Relaxed structures: V3Si4Ge2

In V3Si4Ge2, every V atom was replaced by Ti, Mo or Ta. Each began in the structure of V3Si4Ge2, and the atoms and the lattice relaxed within its symmetry.

Ti3Si4Ge2 (C2), relaxed in PBEsol (GPAW):
{"group": "C2", "cell": {"a": 4.755, "b": 8.233, "c": 6.625, "beta": 90.02}, "sites": [["Ge", "4c", 0.2476, 0.0819, 0.6653], ["Si", "2a", 0, 0.1653, 0], ["Si", "2a", 0, 0.838, 0], ["Si", "4c", 0.2426, 0.9155, 0.3286], ["Ti", "2a", 0, 0.4996, 0], ["Ti", "4c", 0.2492, 0.2512, 0.3315]]}

Ta3Si4Ge2 (C2), relaxed in r2SCAN (VASP):
{"group": "C2", "cell": {"a": 4.845, "b": 8.394, "c": 6.62, "beta": 90.09}, "sites": [["Ge", "4c", 0.242, 0.9187, 0.3346], ["Si", "2a", 0, 0.158, 0], ["Si", "2a", 0, 0.8413, 0], ["Si", "4c", 0.2369, 0.0826, 0.6708], ["Ta", "2a", 0, 0.5022, 0], ["Ta", "4c", 0.2488, 0.748, 0.67]]}

Ta3Si4Ge2 (C2), relaxed in PBEsol (GPAW):
{"group": "C2", "cell": {"a": 4.829, "b": 8.363, "c": 6.622, "beta": 90.08}, "sites": [["Ge", "4c", 0.2433, 0.9185, 0.3347], ["Si", "2a", 0, 0.1591, 0], ["Si", "2a", 0, 0.8401, 0], ["Si", "4c", 0.2383, 0.0829, 0.6708], ["Ta", "2a", 0, 0.502, 0], ["Ta", "4c", 0.2487, 0.748, 0.6697]]}

Ta3Si4Ge2 (C2), held on the lattice of V3Si4Ge2, relaxed in r2SCAN (VASP):
{"group": "C2", "cell": {"a": 4.613, "b": 7.999, "c": 6.405, "beta": 90.03}, "sites": [["Ge", "4c", 0.2425, 0.9188, 0.3345], ["Si", "2a", 0, 0.1592, 0], ["Si", "2a", 0, 0.8409, 0], ["Si", "4c", 0.2368, 0.0819, 0.6706], ["Ta", "2a", 0, 0.502, 0], ["Ta", "4c", 0.2486, 0.7482, 0.6691]]}

Ta3Si4Ge2 (C2), held on the lattice of V3Si4Ge2, relaxed in PBEsol (GPAW):
{"group": "C2", "cell": {"a": 4.61, "b": 7.993, "c": 6.412, "beta": 90.0}, "sites": [["Ge", "4c", 0.2436, 0.9186, 0.3347], ["Si", "2a", 0, 0.1599, 0], ["Si", "2a", 0, 0.8401, 0], ["Si", "4c", 0.2381, 0.0822, 0.6706], ["Ta", "2a", 0, 0.5018, 0], ["Ta", "4c", 0.2486, 0.7482, 0.669]]}
